Relaxed structures: Mg2WPd9

In Mg2WPd9, one Mg atom in 8 was replaced by Zn or Hg. All runs used one cell of 48 atoms, in which the atoms and the lattice relaxed.

Mg2WPd9 (P4/mmm), relaxed in r2SCAN+D3(BJ):
{"group": "P4/mmm", "cell": {"a": 3.882, "c": 11.789}, "sites": [["Mg", "2g", 0, 0, 0.3371], ["Pd", "1c", 0.5, 0.5, 0], ["Pd", "2e", 0, 0.5, 0.5], ["Pd", "2h", 0.5, 0.5, 0.3288], ["Pd", "4i", 0, 0.5, 0.1589], ["W", "1a", 0, 0, 0]]}

Zn substituting for Mg in Mg2WPd9 (P4/mmm), 1 in 8, relaxed in r2SCAN:
{"group": "I4mm", "cell": {"a": 7.799, "c": 23.739}, "sites": [["Mg", "2a", 0, 0, 0.332], ["Mg", "2a", 0, 0, 0.6686], ["Mg", "2a", 0, 0, 0.8312], ["Mg", "4b", 0, 0.5, 0.1684], ["Mg", "4b", 0, 0.5, 0.3309], ["Pd", "8c", 0.2459, 0.2459, 0.1641], ["Pd", "8c", 0.2496, 0.2496, 0.5002], ["Pd", "8c", 0.25, 0.25, 0.3357], ["Pd", "8d", 0, 0.248, 0.2495], ["Pd", "8d", 0, 0.249, 0.079], ["Pd", "8d", 0, 0.2501, 0.5796], ["Pd", "8d", 0, 0.2502, 0.921], ["Pd", "8d", 0, 0.2503, 0.4212], ["Pd", "8d", 0, 0.2505, 0.7496], ["W", "2a", 0, 0, 0.5002], ["W", "2a", 0, 0, 0.9991], ["W", "4b", 0, 0.5, 0.0008], ["Zn", "2a", 0, 0, 0.1689]]}

Zn substituting for Mg in Mg2WPd9 (P4/mmm), 1 in 8, relaxed in PBEsol:
{"group": "I4mm", "cell": {"a": 7.76, "c": 23.524}, "sites": [["Mg", "2a", 0, 0, 0.3321], ["Mg", "2a", 0, 0, 0.6685], ["Mg", "2a", 0, 0, 0.8313], ["Mg", "4b", 0, 0.5, 0.1683], ["Mg", "4b", 0, 0.5, 0.331], ["Pd", "8c", 0.2462, 0.2462, 0.1644], ["Pd", "8c", 0.2498, 0.2498, 0.5003], ["Pd", "8c", 0.2499, 0.2499, 0.3353], ["Pd", "8d", 0, 0.2479, 0.2494], ["Pd", "8d", 0, 0.2488, 0.0795], ["Pd", "8d", 0, 0.2501, 0.5799], ["Pd", "8d", 0, 0.2502, 0.9207], ["Pd", "8d", 0, 0.2502, 0.4209], ["Pd", "8d", 0, 0.2506, 0.7496], ["W", "2a", 0, 0, 0.5002], ["W", "2a", 0, 0, 0.9992], ["W", "4b", 0, 0.5, 0.0007], ["Zn", "2a", 0, 0, 0.1688]]}

Zn substituting for Mg in Mg2WPd9 (P4/mmm), 1 in 8, relaxed in r2SCAN+D3(BJ):
{"group": "I4mm", "cell": {"a": 7.756, "c": 23.556}, "sites": [["Mg", "2a", 0, 0, 0.332], ["Mg", "2a", 0, 0, 0.6687], ["Mg", "2a", 0, 0, 0.8312], ["Mg", "4b", 0, 0.5, 0.1685], ["Mg", "4b", 0, 0.5, 0.3309], ["Pd", "8c", 0.2463, 0.2463, 0.1644], ["Pd", "8c", 0.2497, 0.2497, 0.5002], ["Pd", "8c", 0.2499, 0.2499, 0.3354], ["Pd", "8d", 0, 0.2481, 0.2495], ["Pd", "8d", 0, 0.249, 0.0796], ["Pd", "8d", 0, 0.2501, 0.5801], ["Pd", "8d", 0, 0.2502, 0.9205], ["Pd", "8d", 0, 0.2503, 0.4206], ["Pd", "8d", 0, 0.2505, 0.7496], ["W", "2a", 0, 0, 0.5002], ["W", "2a", 0, 0, 0.9991], ["W", "4b", 0, 0.5, 0.0008], ["Zn", "2a", 0, 0, 0.1688]]}

Zn substituting for Mg in Mg2WPd9 (P4/mmm), 1 in 8, relaxed in HSE06:
{"group": "I4mm", "cell": {"a": 7.781, "c": 23.901}, "sites": [["Mg", "2a", 0, 0, 0.3318], ["Mg", "2a", 0, 0, 0.6687], ["Mg", "2a", 0, 0, 0.8312], ["Mg", "4b", 0, 0.5, 0.1685], ["Mg", "4b", 0, 0.5, 0.3309], ["Pd", "8c", 0.2462, 0.2462, 0.1632], ["Pd", "8c", 0.2495, 0.2495, 0.5002], ["Pd", "8c", 0.2499, 0.2499, 0.8367], ["Pd", "8d", 0, 0.2484, 0.2496], ["Pd", "8d", 0, 0.2492, 0.0779], ["Pd", "8d", 0, 0.2501, 0.5785], ["Pd", "8d", 0, 0.2501, 0.9221], ["Pd", "8d", 0, 0.2503, 0.4221], ["Pd", "8d", 0, 0.2504, 0.7496], ["W", "2a", 0, 0, 0.5001], ["W", "2a", 0, 0, 0.9991], ["W", "4b", 0, 0.5, 0.0007], ["Zn", "2a", 0, 0, 0.169]]}

Hg substituting for Mg in Mg2WPd9 (P4/mmm), 1 in 8, relaxed in r2SCAN:
{"group": "I4mm", "cell": {"a": 7.817, "c": 23.851}, "sites": [["Hg", "2a", 0, 0, 0.1668], ["Mg", "2a", 0, 0, 0.3321], ["Mg", "2a", 0, 0, 0.6688], ["Mg", "2a", 0, 0, 0.832], ["Mg", "4b", 0, 0.5, 0.1686], ["Mg", "4b", 0, 0.5, 0.3318], ["Pd", "8c", 0.2468, 0.2468, 0.664], ["Pd", "8c", 0.2498, 0.2498, 0.8363], ["Pd", "8c", 0.2499, 0.2499, 0.4996], ["Pd", "8d", 0, 0.2493, 0.5784], ["Pd", "8d", 0, 0.2495, 0.7506], ["Pd", "8d", 0, 0.25, 0.9211], ["Pd", "8d", 0, 0.2502, 0.4212], ["Pd", "8d", 0, 0.2522, 0.251], ["Pd", "8d", 0, 0.2523, 0.0779], ["W", "2a", 0, 0, 0.4997], ["W", "2a", 0, 0, 0.9986], ["W", "4b", 0, 0.5, 0.0003]]}

Hg substituting for Mg in Mg2WPd9 (P4/mmm), 1 in 8, relaxed in PBEsol:
{"group": "I4mm", "cell": {"a": 7.777, "c": 23.623}, "sites": [["Hg", "2a", 0, 0, 0.1669], ["Mg", "2a", 0, 0, 0.3321], ["Mg", "2a", 0, 0, 0.6686], ["Mg", "2a", 0, 0, 0.832], ["Mg", "4b", 0, 0.5, 0.1684], ["Mg", "4b", 0, 0.5, 0.3319], ["Pd", "8c", 0.2473, 0.2473, 0.6644], ["Pd", "8c", 0.2498, 0.2498, 0.8359], ["Pd", "8c", 0.2499, 0.2499, 0.4997], ["Pd", "8d", 0, 0.2493, 0.5788], ["Pd", "8d", 0, 0.2496, 0.7505], ["Pd", "8d", 0, 0.2499, 0.9208], ["Pd", "8d", 0, 0.2501, 0.4209], ["Pd", "8d", 0, 0.2519, 0.2509], ["Pd", "8d", 0, 0.252, 0.0783], ["W", "2a", 0, 0, 0.4998], ["W", "2a", 0, 0, 0.9989], ["W", "4b", 0, 0.5, 0.0003]]}

Hg substituting for Mg in Mg2WPd9 (P4/mmm), 1 in 8, relaxed in r2SCAN+D3(BJ):
{"group": "I4mm", "cell": {"a": 7.773, "c": 23.673}, "sites": [["Hg", "2a", 0, 0, 0.1669], ["Mg", "2a", 0, 0, 0.332], ["Mg", "2a", 0, 0, 0.6688], ["Mg", "2a", 0, 0, 0.832], ["Mg", "4b", 0, 0.5, 0.1687], ["Mg", "4b", 0, 0.5, 0.3318], ["Pd", "8c", 0.2467, 0.2467, 0.6643], ["Pd", "8c", 0.2498, 0.2498, 0.836], ["Pd", "8c", 0.2499, 0.2499, 0.4996], ["Pd", "8d", 0, 0.2493, 0.5789], ["Pd", "8d", 0, 0.2495, 0.7506], ["Pd", "8d", 0, 0.25, 0.9206], ["Pd", "8d", 0, 0.2501, 0.4207], ["Pd", "8d", 0, 0.2523, 0.251], ["Pd", "8d", 0, 0.2524, 0.0784], ["W", "2a", 0, 0, 0.4997], ["W", "2a", 0, 0, 0.9987], ["W", "4b", 0, 0.5, 0.0003]]}

Hg substituting for Mg in Mg2WPd9 (P4/mmm), 1 in 8, relaxed in HSE06:
{"group": "I4mm", "cell": {"a": 7.8, "c": 23.983}, "sites": [["Hg", "2a", 0, 0, 0.1667], ["Mg", "2a", 0, 0, 0.3318], ["Mg", "2a", 0, 0, 0.669], ["Mg", "2a", 0, 0, 0.8319], ["Mg", "4b", 0, 0.5, 0.1688], ["Mg", "4b", 0, 0.5, 0.3316], ["Pd", "8c", 0.2464, 0.2464, 0.6632], ["Pd", "8c", 0.2499, 0.2499, 0.8371], ["Pd", "8c", 0.2499, 0.2499, 0.9996], ["Pd", "8d", 0, 0.2493, 0.5774], ["Pd", "8d", 0, 0.2495, 0.7507], ["Pd", "8d", 0, 0.2499, 0.922], ["Pd", "8d", 0, 0.2502, 0.4222], ["Pd", "8d", 0, 0.252, 0.251], ["Pd", "8d", 0, 0.2521, 0.0771], ["W", "2a", 0, 0, 0.4996], ["W", "2a", 0, 0, 0.9986], ["W", "4b", 0, 0.5, 0.0004]]}
